Relaxed structures: HgZn3S3Te

In HgZn3S3Te, one Hg atom in 4 was replaced by Li, Cd or In. All runs used one cell of 32 atoms, in which the atoms and the lattice relaxed.

HgZn3S3Te (Cm), relaxed in vdW-DF3-opt1 (Quantum ESPRESSO):
{"group": "Cm", "cell": {"a": 15.023, "b": 3.96, "c": 6.897, "beta": 117.14}, "sites": [["Hg", "2a", 0.2756, 0.5, 0.4289], ["S", "2a", 0.1849, 0.5, 0.0102], ["S", "2a", 0.425, 0, 0.0869], ["S", "2a", 0.4601, 0.5, 0.6306], ["Te", "2a", 0.1722, 0, 0.5136], ["Zn", "2a", 0.0068, 0.5, 0.8487], ["Zn", "2a", 0.2465, 0, 0.9308], ["Zn", "2a", 0.4789, 0.5, 0.3003]]}

HgZn3S3Te (Cm), relaxed in r2SCAN+D4 (our DFT code):
{"group": "Cm", "cell": {"a": 15.001, "b": 3.974, "c": 6.893, "beta": 117.26}, "sites": [["Hg", "2a", 0.2736, 0.5, 0.4273], ["S", "2a", 0.1852, 0.5, 0.0083], ["S", "2a", 0.426, 0, 0.0893], ["S", "2a", 0.4586, 0.5, 0.6301], ["Te", "2a", 0.1731, 0, 0.5136], ["Zn", "2a", 0.0066, 0.5, 0.8476], ["Zn", "2a", 0.2472, 0, 0.9308], ["Zn", "2a", 0.4797, 0.5, 0.303]]}

HgZn3S3Te (Cm), relaxed in HSE06 (our DFT code):
{"group": "Cm", "cell": {"a": 15.086, "b": 4.015, "c": 6.987, "beta": 117.48}, "sites": [["Hg", "2a", 0.2694, 0.5, 0.4216], ["S", "2a", 0.1858, 0.5, 0.0091], ["S", "2a", 0.4283, 0, 0.092], ["S", "2a", 0.4555, 0.5, 0.6255], ["Te", "2a", 0.1752, 0, 0.519], ["Zn", "2a", 0.0055, 0.5, 0.8428], ["Zn", "2a", 0.2491, 0, 0.9341], ["Zn", "2a", 0.4812, 0.5, 0.3059]]}

Li substituting for Hg in HgZn3S3Te (Cm), 1 in 4, spin-polarized, relaxed in r2SCAN (our DFT code):
32
Lattice="0 7.7451 0 3.2737 3.8726 -6.1479 -11.8455 3.8726 -6.2107" pbc="T T T"
Zn -9.069 9.647 -11.347
Zn -9.069 13.588 -11.347
S -6.956 9.68 -10.163
S -6.956 13.556 -10.163
Zn -6.612 7.745 -8.885
Zn -6.646 11.618 -8.882
Zn -3.381 5.796 -8.257
Zn -3.381 9.695 -8.257
S -4.569 7.745 -7.623
S -4.633 11.618 -7.619
Te -8.652 7.745 -7.305
Te -8.68 11.618 -7.29
Te -1.063 5.513 -7.107
Te -1.063 9.977 -7.107
Hg -0.542 7.745 -5.633
Hg -8.113 5.815 -5.428
Hg -8.113 9.675 -5.428
Zn -4.7 7.745 -5.153
Zn -4.716 3.873 -5.126
Li -0.66 3.873 -5.053
S 1.588 3.873 -4.477
S -5.876 5.816 -4.394
S 1.652 7.745 -4.407
S -5.876 9.674 -4.394
S -2.622 7.745 -4.026
S -2.692 3.873 -3.936
Zn -2.415 1.926 -2.696
Zn -2.415 5.819 -2.696
Zn 0.835 3.873 -2.221
Zn 0.782 7.745 -2.162
S -0.347 1.95 -1.471
S -0.347 5.795 -1.471

Li substituting for Hg in HgZn3S3Te (Cm), 1 in 4, spin-polarized, relaxed in PBEsol (our DFT code):
32
Lattice="0 7.6824 0 3.2624 3.8412 -6.0948 -11.7647 3.8412 -6.1358" pbc="T T T"
Zn -8.993 9.575 -11.242
Zn -8.993 13.472 -11.242
S -6.898 9.602 -10.063
S -6.898 13.445 -10.063
Zn -6.544 7.682 -8.793
Zn -6.585 11.524 -8.789
Zn -3.343 5.747 -8.172
Zn -3.343 9.618 -8.172
S -4.524 7.682 -7.54
S -4.592 11.524 -7.536
Te -8.582 7.682 -7.239
Te -8.613 11.524 -7.22
Te -1.043 5.448 -7.026
Te -1.043 9.916 -7.026
Hg -0.546 7.682 -5.565
Hg -8.065 5.771 -5.36
Hg -8.065 9.594 -5.36
Zn -4.696 3.841 -5.082
Zn -4.671 7.682 -5.101
Li -0.648 3.841 -4.964
S 1.596 3.841 -4.451
S 1.65 7.682 -4.374
S -5.838 5.77 -4.341
S -5.838 9.595 -4.341
S -2.6 7.682 -3.987
S -2.685 3.841 -3.898
Zn -2.404 1.913 -2.661
Zn -2.404 5.77 -2.661
Zn 0.839 3.841 -2.212
Zn 0.78 7.682 -2.149
S -0.341 1.938 -1.462
S -0.341 5.745 -1.462

Li substituting for Hg in HgZn3S3Te (Cm), 1 in 4, spin-polarized, relaxed in r2SCAN+D4 (our DFT code):
32
Lattice="0 7.712 0 3.2569 3.856 -6.114 -11.8063 3.856 -6.1878" pbc="T T T"
Zn -9.039 9.605 -11.301
Zn -9.039 13.531 -11.301
S -6.939 9.638 -10.12
S -6.939 13.498 -10.12
Zn -6.596 7.712 -8.845
Zn -6.635 11.568 -8.842
Zn -3.376 5.771 -8.217
Zn -3.376 9.653 -8.217
S -4.562 7.712 -7.588
S -4.627 11.568 -7.585
Te -8.633 7.712 -7.276
Te -8.66 11.568 -7.255
Te -1.07 5.485 -7.063
Te -1.07 9.939 -7.063
Hg -0.527 7.712 -5.606
Hg -8.077 5.793 -5.402
Hg -8.077 9.631 -5.402
Zn -4.698 3.856 -5.113
Zn -4.68 7.712 -5.135
Li -0.662 3.856 -5.019
S 1.576 3.856 -4.459
S -5.85 5.791 -4.373
S 1.651 7.712 -4.379
S -5.85 9.633 -4.373
S -2.61 7.712 -4.012
S -2.687 3.856 -3.917
Zn -2.413 1.916 -2.682
Zn -2.413 5.796 -2.682
Zn 0.825 3.856 -2.214
Zn 0.773 7.712 -2.151
S -0.352 1.943 -1.464
S -0.352 5.769 -1.464

Cd substituting for Hg in HgZn3S3Te (Cm), 1 in 4, relaxed in r2SCAN (our DFT code):
32
Lattice="0 7.98 0 3.2482 3.99 -6.1295 -11.8191 3.99 -6.2269" pbc="T T T"
Zn -9.02 9.971 -11.336
Zn -9.02 13.969 -11.336
S -6.958 9.974 -10.119
S -6.958 13.966 -10.119
Zn -6.665 7.98 -8.879
Zn -6.666 11.97 -8.878
Zn -3.456 5.99 -8.288
Zn -3.456 9.97 -8.288
S -4.614 7.98 -7.641
S -4.615 11.97 -7.644
Te -1.118 5.953 -7.178
Te -8.65 7.98 -7.245
Te -1.118 10.007 -7.178
Te -8.652 11.97 -7.244
Hg -8.105 5.985 -5.468
Hg -0.558 7.98 -5.454
Hg -8.105 9.975 -5.468
Cd -0.635 3.99 -5.36
Zn -4.738 3.99 -5.163
Zn -4.725 7.98 -5.157
S 1.657 3.99 -4.4
S -5.85 5.986 -4.428
S 1.683 7.98 -4.38
S -5.85 9.974 -4.428
S -2.685 3.99 -3.915
S -2.661 7.98 -3.949
Zn -2.386 1.98 -2.686
Zn -2.386 6 -2.686
Zn 0.831 3.99 -2.118
Zn 0.822 7.98 -2.113
S -0.329 1.996 -1.464
S -0.329 5.984 -1.464

Cd substituting for Hg in HgZn3S3Te (Cm), 1 in 4, relaxed in PBEsol (our DFT code):
32
Lattice="0 7.9114 0 3.2372 3.9557 -6.0877 -11.734 3.9557 -6.1607" pbc="T T T"
Zn -8.953 9.887 -11.242
Zn -8.953 13.847 -11.242
S -6.898 9.888 -10.034
S -6.898 13.846 -10.034
Zn -6.6 7.911 -8.8
Zn -6.601 11.867 -8.801
Zn -3.422 5.938 -8.219
Zn -3.422 9.884 -8.219
S -4.571 7.911 -7.569
S -4.572 11.867 -7.573
Te -8.577 7.911 -7.18
Te -8.581 11.867 -7.182
Te -1.093 5.899 -7.129
Te -1.093 9.924 -7.129
Hg -8.054 5.932 -5.397
Hg -0.56 7.911 -5.4
Hg -8.054 9.891 -5.397
Cd -0.619 3.956 -5.314
Zn -4.703 3.956 -5.123
Zn -4.693 7.911 -5.116
S 1.657 3.956 -4.363
S -5.805 5.934 -4.382
S -5.805 9.889 -4.382
S 1.677 7.911 -4.347
S -2.659 3.956 -3.889
S -2.637 7.911 -3.919
Zn -2.359 1.966 -2.666
Zn -2.359 5.945 -2.666
Zn 0.825 3.956 -2.104
Zn 0.815 7.911 -2.102
S -0.324 1.979 -1.447
S -0.324 5.932 -1.447

Cd substituting for Hg in HgZn3S3Te (Cm), 1 in 4, relaxed in r2SCAN+D4 (our DFT code):
32
Lattice="0 7.9436 0 3.2301 3.9718 -6.0968 -11.7849 3.9718 -6.2106" pbc="T T T"
Zn -8.995 9.925 -11.298
Zn -8.995 13.906 -11.298
S -6.944 9.928 -10.082
S -6.944 13.902 -10.082
Zn -6.658 7.944 -8.846
Zn -6.659 11.915 -8.845
Zn -3.46 5.964 -8.251
Zn -3.46 9.924 -8.251
S -4.615 7.944 -7.61
S -4.615 11.915 -7.613
Te -8.636 7.944 -7.217
Te -8.639 11.915 -7.216
Te -1.131 5.927 -7.143
Te -1.131 9.961 -7.143
Hg -8.067 5.957 -5.446
Hg -0.55 7.944 -5.425
Hg -8.067 9.93 -5.446
Cd -0.63 3.972 -5.331
Zn -4.722 3.972 -5.15
Zn -4.708 7.944 -5.144
S 1.654 3.972 -4.377
S -5.825 5.959 -4.41
S 1.682 7.944 -4.355
S -5.825 9.928 -4.41
S -2.682 3.972 -3.9
S -2.656 7.944 -3.936
Zn -2.386 1.971 -2.677
Zn -2.386 5.973 -2.677
Zn 0.82 3.972 -2.109
Zn 0.809 7.944 -2.103
S -0.336 1.987 -1.459
S -0.336 5.957 -1.459

Cd substituting for Hg in HgZn3S3Te (Cm), 1 in 4, relaxed in HSE06 (our DFT code):
32
Lattice="0 8.0274 0 3.2714 4.0137 -6.1765 -11.8336 4.0137 -6.2377" pbc="T T T"
Zn -9.032 10.033 -11.376
Zn -9.032 14.049 -11.376
S -6.94 10.033 -10.167
S -6.94 14.049 -10.167
Zn -6.64 8.027 -8.917
Zn -6.642 12.041 -8.917
Zn -3.435 6.024 -8.331
Zn -3.435 10.031 -8.331
S -4.588 8.027 -7.665
S -4.592 12.041 -7.667
Te -8.627 8.027 -7.268
Te -8.635 12.041 -7.275
Te -1.081 5.986 -7.226
Te -1.081 10.069 -7.226
Hg -8.148 6.017 -5.5
Hg -0.59 8.027 -5.505
Hg -8.148 10.038 -5.5
Cd -0.638 4.014 -5.41
Zn -4.756 4.014 -5.173
Zn -4.743 8.027 -5.168
S 1.654 4.014 -4.429
S -5.886 6.021 -4.447
S 1.663 8.027 -4.421
S -5.886 10.033 -4.447
S -2.65 8.027 -3.967
S -2.672 4.014 -3.939
Zn -2.367 1.996 -2.698
Zn -2.367 6.032 -2.698
Zn 0.852 4.014 -2.127
Zn 0.838 8.027 -2.13
S -0.309 2.008 -1.461
S -0.309 6.019 -1.461

In substituting for Hg in HgZn3S3Te (Cm), 1 in 4, relaxed in r2SCAN (our DFT code) (doubtful: two programs disagree under PBEsol):
32
Lattice="0 7.9882 0 3.3363 3.9941 -6.0791 -11.9305 3.9941 -6.0657" pbc="T T T"
Zn -8.926 10.012 -11.244
Zn -8.926 13.952 -11.244
S -6.915 10.02 -9.953
S -6.915 13.945 -9.953
Zn -6.659 7.988 -8.765
Zn -6.693 11.982 -8.676
Zn -3.471 5.983 -8.097
Zn -3.471 9.993 -8.097
S -4.62 7.988 -7.472
S -4.639 11.982 -7.432
Te -8.768 7.988 -7.278
Te -8.693 11.982 -7.053
Te -1.095 5.887 -6.97
Te -1.095 10.089 -6.97
Hg -8.191 6.109 -5.391
Hg -8.191 9.867 -5.391
Hg -0.489 7.988 -5.347
Zn -4.919 3.994 -4.995
In -0.684 3.994 -4.96
Zn -4.779 7.988 -5.006
S 1.924 3.994 -4.641
S 1.825 7.988 -4.424
S -5.964 6.029 -4.276
S -5.964 9.948 -4.276
S -2.677 7.988 -3.873
S -2.945 3.994 -3.679
Zn -2.419 1.934 -2.554
Zn -2.419 6.054 -2.554
Zn 0.812 3.994 -2.399
Zn 0.923 7.988 -2.161
S -0.265 2.004 -1.56
S -0.265 5.984 -1.56

In substituting for Hg in HgZn3S3Te (Cm), 1 in 4, relaxed in PBEsol (our DFT code) (doubtful: two programs disagree under PBEsol):
32
Lattice="0 7.916 0 3.3021 3.958 -6.076 -11.8512 3.958 -6.0862" pbc="T T T"
Zn -8.939 9.906 -11.207
Zn -8.939 13.842 -11.207
S -6.913 9.912 -9.962
S -6.913 13.836 -9.962
Zn -6.609 7.916 -8.758
Zn -6.649 11.874 -8.699
Zn -3.465 5.926 -8.148
Zn -3.465 9.906 -8.148
S -4.59 7.916 -7.494
S -4.608 11.874 -7.465
Te -8.655 7.916 -7.212
Te -1.077 5.924 -7.086
Te -1.077 9.908 -7.086
Te -8.642 11.874 -7.087
Hg -8.154 6 -5.355
Hg -8.154 9.832 -5.355
Hg -0.541 7.916 -5.288
In -0.684 3.958 -5.201
Zn -4.766 7.916 -5.05
Zn -4.854 3.958 -5.032
S 1.781 3.958 -4.467
S 1.771 7.916 -4.392
S -5.906 5.96 -4.309
S -5.906 9.871 -4.309
S -2.674 7.916 -3.879
S -2.809 3.958 -3.786
Zn -2.347 1.938 -2.608
Zn -2.347 5.978 -2.608
Zn 0.851 3.958 -2.211
Zn 0.894 7.916 -2.147
S -0.274 1.981 -1.496
S -0.274 5.935 -1.496

In substituting for Hg in HgZn3S3Te (Cm), 1 in 4, relaxed in vdW-DF3-opt1 (Quantum ESPRESSO):
32
Lattice="0 7.9308 0 3.3247 3.9654 -6.038 -11.9136 3.9654 -6.0383" pbc="T T T"
Zn -8.907 9.938 -11.182
Zn -8.907 13.854 -11.182
S -6.904 9.967 -9.908
S -6.904 13.825 -9.908
Zn -6.622 7.931 -8.765
Zn -6.735 11.896 -8.589
Zn -3.489 5.939 -8.046
Zn -3.489 9.922 -8.046
S -4.632 7.931 -7.432
S -4.658 11.896 -7.388
Te -8.777 7.931 -7.347
Te -1.117 5.834 -6.928
Te -1.117 10.027 -6.928
Te -8.699 11.896 -6.936
Hg -8.151 6.159 -5.362
Hg -8.151 9.702 -5.362
Hg -0.431 7.931 -5.317
Zn -4.916 3.965 -4.979
Zn -4.749 7.931 -4.978
In -0.711 3.965 -4.905
S 1.903 3.965 -4.634
S 1.853 7.931 -4.366
S -5.936 5.993 -4.244
S -5.936 9.868 -4.244
S -2.648 7.931 -3.879
S -2.965 3.965 -3.633
Zn -2.423 1.901 -2.534
Zn -2.423 6.03 -2.534
Zn 0.757 3.965 -2.405
Zn 0.928 7.931 -2.126
S -0.278 1.987 -1.547
S -0.278 5.944 -1.547

In substituting for Hg in HgZn3S3Te (Cm), 1 in 4, relaxed in r2SCAN+D4 (our DFT code):
32
Lattice="0 7.9543 0 3.325 3.9772 -6.0459 -11.8885 3.9772 -6.0318" pbc="T T T"
Zn -8.885 9.97 -11.192
Zn -8.885 13.893 -11.192
S -6.888 9.982 -9.901
S -6.888 13.881 -9.901
Zn -6.63 7.954 -8.727
Zn -6.678 11.931 -8.619
Zn -3.462 5.957 -8.048
Zn -3.462 9.952 -8.048
S -4.606 7.954 -7.43
S -4.628 11.931 -7.387
Te -8.746 7.954 -7.264
Te -8.667 11.931 -6.997
Te -1.097 5.861 -6.919
Te -1.097 10.048 -6.919
Hg -8.154 6.104 -5.363
Hg -8.154 9.804 -5.363
Hg -0.479 7.954 -5.301
Zn -4.905 3.977 -4.969
Zn -4.758 7.954 -4.979
In -0.686 3.977 -4.914
S 1.925 3.977 -4.646
S 1.833 7.954 -4.402
S -5.939 6.006 -4.247
S -5.939 9.903 -4.247
S -2.667 7.954 -3.848
S -2.946 3.977 -3.647
Zn -2.415 1.924 -2.529
Zn -2.415 6.03 -2.529
Zn 0.796 3.977 -2.412
Zn 0.921 7.954 -2.153
S -0.263 1.996 -1.558
S -0.263 5.958 -1.558

In substituting for Hg in HgZn3S3Te (Cm), 1 in 4, relaxed in HSE06 (our DFT code):
32
Lattice="0 8.0287 0 3.3444 4.0144 -6.1325 -11.9594 4.0144 -6.1191" pbc="T T T"
Zn -8.986 10.058 -11.313
Zn -8.986 14.029 -11.313
S -6.938 10.061 -10.035
S -6.938 14.025 -10.035
Zn -6.67 8.029 -8.821
Zn -6.675 12.043 -8.764
Zn -3.467 6.014 -8.182
Zn -3.467 10.043 -8.182
S -4.614 8.029 -7.535
S -4.63 12.043 -7.497
Te -8.744 8.029 -7.273
Te -1.071 5.926 -7.071
Te -1.071 10.131 -7.071
Te -8.694 12.043 -7.145
Hg -8.249 6.089 -5.432
Hg -0.536 8.029 -5.427
Hg -8.249 9.968 -5.432
In -0.694 4.014 -5.077
Zn -4.81 8.029 -5.056
Zn -4.935 4.014 -5.037
S 1.879 4.014 -4.598
S 1.774 8.029 -4.462
S -6.003 6.056 -4.331
S -6.003 10.002 -4.331
S -2.672 8.029 -3.922
S -2.922 4.014 -3.747
Zn -2.392 1.953 -2.607
Zn -2.392 6.076 -2.607
Zn 0.863 4.014 -2.331
Zn 0.925 8.029 -2.174
S -0.257 2.014 -1.547
S -0.257 6.015 -1.547
